Relaxed structures: Ag2Ga3Al3

In Ag2Ga3Al3, every Ag atom was replaced by Cu, Cd or Au. Each began in the structure of Ag2Ga3Al3, and the atoms and the lattice relaxed within its symmetry.

Cu2Ga3Al3 (P-4m2), held on the lattice of Ag2Ga3Al3, relaxed in PBEsol (GPAW):
{"group": "P-4m2", "cell": {"a": 4.005, "c": 8.408}, "sites": [["Al", "1b", 0.5, 0.5, 0], ["Al", "2g", 0, 0.5, 0.7498], ["Cu", "1a", 0, 0, 0], ["Cu", "1d", 0, 0, 0.5], ["Ga", "1c", 0.5, 0.5, 0.5], ["Ga", "2g", 0, 0.5, 0.2445]]}
